EuLa3Rh2Al14 (Imm2)

The starting structure is that of La2NiAl7 (Imm2), with the La on one of its sites replaced by Eu, and Ni replaced by Rh.

VASP relaxed the atoms and the lattice in PBE+U, with PBE PAW potentials (Al, Rh_pv, La, Eu), a 520 eV cutoff, Gaussian smearing of 0.1 eV, U = 6 eV on Eu f and 4×4×4 k-points along the computed cell's own vectors. The spins are collinear and spin–orbit coupling is left out, so no moment has an orbital part. An atom's moment is the part within a sphere round it, so the atoms' moments needn't add up to the cell's.

Computing times, on virtual CPUs of a shared Intel Xeon server
Method | k-points | Work | Runs | Total CPU time
PBE+U (VASP) | 4×4×4 | 1 cell of 20 atoms, relaxed | 2 | 3.3 h
A total includes any relaxation, mostly from another method's geometry, and further runs for band edges, spin states, other properties or references, whose cells and meshes can differ.

The PBE+U formation energy is against the pure elements, each relaxed by the same method, and has no fitted corrections. In a test on known compounds, such values lay typically 0.05 eV per atom from measured enthalpies, and over 0.18 in one case of ten. It doesn't show whether the crystal is stable against other compounds.

The crystal is orthorhombic, Imm2 (No. 44), with a = 6.155 Å, b = 6.160 Å, c = 22.029 Å. These and the sites are of the conventional cell, and the computed one has 20 atoms.

Element | Site | Position | Spin moment in PBE+U (μB)
Al | 2a | 0, 0, 0.2033 | 0.00
Al | 2a | 0, 0, 0.8107 | 0.00
Al | 8e | 0.2333, 0.2460, 0.3733 | 0.00
Al | 8e | 0.2548, 0.2354, 0.1237 | 0.00
Al | 2a | 0, 0, 0.6936 | 0.00
Al | 2b | 0, 1/2, 0.0602 | 0.00
Al | 2b | 0, 1/2, 0.4542 | 0.00
Al | 2b | 1/2, 0, 0.4424 | 0.00
Rh | 2a | 0, 0, 0.3140 | 0.00
Rh | 2b | 1/2, 0, 0.0655 | 0.00
La | 2a | 0, 0, 0.4954 | 0.00
La | 2b | 1/2, 0, 0.2459 | 0.00
La | 2b | 0, 1/2, 0.2458 | 0.00
Eu | 2a | 0, 0, 0.9956 | 6.71

Net spin moment of the 20-atom cell: PBE+U gives 7.10 μB
Formation energy: PBE+U gives −0.532 eV/atom
Volume: PBE+U gives 20.88 Å³ per atom

In PBE+U the state given has parallel spins, and no gap or one of under 0.1 eV. Its spins started with sizes of 7 μB on Eu. The crystal was relaxed from a start with parallel spins. No other order was tried, so the true one is left open. The relaxation kept the symmetry of the atoms and their starting spins. Any distortions of under 0.02 Å were then averaged out.